Relaxed structures: ZrSn3S8

One point defect at a time was put into ZrSn3S8: S vacancy (site 1 of 4); H interstitial. The perfect cell has 24 atoms. Its lattice was held, and the atoms relaxed.

ZrSn3S8 (C2/m), relaxed in LDA (SIESTA):
{"group": "C2/m", "cell": {"a": 22.859, "b": 3.64, "c": 6.355, "beta": 105.22}, "sites": [["S", "4i", 0.0665, 0.5, 0.9066], ["S", "4i", 0.0668, 0, 0.3965], ["S", "4i", 0.1826, 0.5, 0.3539], ["S", "4i", 0.1827, 0, 0.8527], ["Sn", "2d", 0, 0.5, 0.5], ["Sn", "4i", 0.25, 0, 0.249], ["Zr", "2a", 0, 0, 0]]}

A neutral S vacancy (site 1 of 4) in ZrSn3S8 (C2/m), 24-atom cell, spin-polarized, relaxed in PBE+D3(BJ) (VASP):
23
Lattice="0 7.3089 0 1.6285 3.6545 -6.1579 -10.414 -1.8272 -5.8423" pbc="T T T"
S -7.629 3.609 -10.68
S -7.653 7.279 -10.668
Sn -9.576 3.631 -8.954
S -5.069 5.529 -8.902
S -5.208 9.139 -8.947
S -8.454 1.797 -7.561
Sn -3.962 3.663 -7.526
S -8.455 5.477 -7.549
Sn -4.262 7.332 -7.408
S -2.706 8.995 -6.389
S -2.874 5.515 -6.11
S -5.903 3.691 -5.82
S -5.993 0.341 -5.667
Sn -5.021 5.65 -4.583
S -0.373 3.623 -4.489
S -0.353 7.276 -4.487
Sn -4.265 2.023 -4.198
Sn 0.784 9.109 -3.099
S -3.606 6.995 -3.032
S -1.216 1.798 -1.392
S -1.147 5.43 -1.414
Zr -0.017 3.617 -0.02
Zr -0.039 7.253 -0.044

A neutral S vacancy (site 1 of 4) in ZrSn3S8 (C2/m), 24-atom cell, spin-polarized, relaxed in LDA (SIESTA):
23
Lattice="0 7.2809 0 1.6188 3.6404 -6.1449 -9.9004 -1.8202 -5.7105" pbc="T T T"
S -7.093 3.611 -10.57
S -7.174 7.252 -10.518
S -4.831 5.488 -8.85
S -4.955 9.076 -8.884
Sn -9.015 3.638 -8.819
Sn -3.72 3.631 -7.472
S -7.943 1.807 -7.392
S -7.939 5.491 -7.379
Sn -3.986 7.285 -7.347
S -2.45 8.97 -6.306
Zr 1.588 7.256 -6.158
S -2.617 5.476 -6.037
S -5.676 3.651 -5.777
S -5.731 0.317 -5.608
S -0.365 3.629 -4.488
Sn -4.744 5.597 -4.514
S -0.352 7.256 -4.481
Sn -4.061 2.012 -4.155
Sn 0.745 1.812 -3.059
S -3.345 6.991 -2.971
S -1.101 5.422 -1.4
S -1.242 1.792 -1.334
Zr -0.019 7.216 -0.026

A neutral H interstitial in ZrSn3S8 (C2/m), 24-atom cell, relaxed in PBE+D3(BJ) (VASP):
25
Lattice="0 7.3089 0 1.6285 3.6545 -6.1579 -10.414 -1.8272 -5.8423" pbc="T T T"
S -7.724 3.632 -10.568
S -7.654 7.331 -10.592
H -6.499 3.329 -10.036
S -5.134 5.514 -8.875
S -5.121 9.191 -8.888
Sn -9.568 -0.017 -8.836
Sn -3.955 3.693 -7.473
Sn -3.961 7.331 -7.468
S -8.456 1.834 -7.373
S -8.487 5.455 -7.36
S -2.814 1.853 -6.075
Zr 1.487 3.592 -6.14
S -2.797 5.512 -6.072
Zr 1.558 7.394 -6.137
S -5.938 3.692 -5.801
S -5.948 7.338 -5.799
Sn -4.793 1.863 -4.4
S -0.343 3.662 -4.389
Sn -4.768 5.515 -4.399
S -0.297 7.263 -4.409
S -3.625 0.041 -3.003
S -3.634 3.682 -2.994
Sn 0.75 5.464 -2.9
S -1.157 1.841 -1.28
S -1.302 5.459 -1.302

A neutral H interstitial in ZrSn3S8 (C2/m), 24-atom cell, relaxed in LDA (SIESTA):
25
Lattice="0 7.2809 0 1.6188 3.6404 -6.1449 -9.9004 -1.8202 -5.7105" pbc="T T T"
S -7.131 7.329 -10.475
S -7.178 3.619 -10.44
H -6.082 2.918 -9.674
S -4.915 5.52 -8.799
S -4.901 9.187 -8.825
Sn -9.063 0 -8.712
Sn -3.727 3.706 -7.406
Sn -3.713 7.276 -7.367
S -7.942 1.843 -7.262
S -7.981 5.447 -7.25
Zr 1.515 3.62 -6.13
Zr 1.595 7.368 -6.114
S -2.583 1.86 -6.022
S -2.533 5.49 -5.988
S -5.712 3.702 -5.738
S -5.723 7.326 -5.74
S -0.362 3.635 -4.425
S -0.308 7.28 -4.446
Sn -4.564 1.876 -4.337
Sn -4.526 5.517 -4.341
Sn 0.744 5.457 -2.964
S -3.382 0.062 -2.942
S -3.402 3.694 -2.925
S -1.151 1.859 -1.258
S -1.252 5.443 -1.271
